Relaxed structures: TiMo3N2

Films of TiMo3N2 with (010) faces were cut to different thicknesses. Each has the bulk's composition, and bare surfaces. Indices refer to the conventional cell of the ordered crystal (Imm2). On the tetragonal axes of the simpler crystal in which Ti and Mo aren't told apart, (010) is of the type {100}. The in-plane lattice was held at the bulk's, and all atoms relaxed.

The (010) surface of TiMo3N2 (Imm2), 4.2 Å film, relaxed in PBEsol:
12
Lattice="4.2031 0 0 0 7.8918 0 0 0 15.1098" pbc="T T F"
N 0 2.047 6.279
N 2.102 7.818 6.317
Mo 2.102 2.111 6.53
Ti 0 7.878 6.471
Mo 2.102 5.694 6.747
Mo 0 4.048 6.76
Mo 2.102 0.102 8.35
Mo 0 1.748 8.363
Ti 2.102 3.932 8.639
Mo 0 6.057 8.579
N 0 3.872 8.793
N 2.102 5.993 8.831

The (010) surface of TiMo3N2 (Imm2), 6.3 Å film, relaxed in PBEsol:
18
Lattice="4.2031 0 0 0 7.8918 0 0 0 17.2196" pbc="T T F"
N 0 2.053 6.378
N 2.102 7.792 6.36
Ti 0 0.036 6.528
Mo 2.102 1.941 6.572
Mo 0 4.122 6.643
Mo 2.102 5.738 6.62
Mo 2.102 0.063 8.61
Mo 0 1.912 8.61
Ti 2.102 3.748 8.61
N 0 3.982 8.61
N 2.102 5.899 8.61
Mo 0 6.14 8.61
Mo 2.102 1.941 10.647
Mo 0 4.122 10.577
Mo 2.102 5.738 10.6
Ti 0 0.036 10.691
N 0 2.053 10.842
N 2.102 7.792 10.86

The (010) surface of TiMo3N2 (Imm2), 8.4 Å film, relaxed in PBEsol:
24
Lattice="4.2031 0 0 0 7.8918 0 0 0 19.3294" pbc="T T F"
N 0 2.045 6.312
N 2.102 7.787 6.336
Ti 0 0.033 6.514
Mo 2.102 1.951 6.563
Mo 0 4.078 6.688
Mo 2.102 5.743 6.655
Mo 0 1.869 8.532
Mo 2.102 0.092 8.559
Ti 2.102 3.828 8.649
Mo 0 6.083 8.632
N 0 3.985 8.665
N 2.102 5.911 8.655
N 2.102 0.039 10.664
N 0 1.965 10.675
Mo 2.102 2.137 10.697
Ti 0 7.774 10.68
Mo 0 4.038 10.771
Mo 2.102 5.815 10.797
Mo 2.102 0.132 12.641
Mo 0 1.797 12.675
Ti 2.102 3.979 12.816
Mo 0 5.897 12.767
N 0 3.841 12.994
N 2.102 5.991 13.017
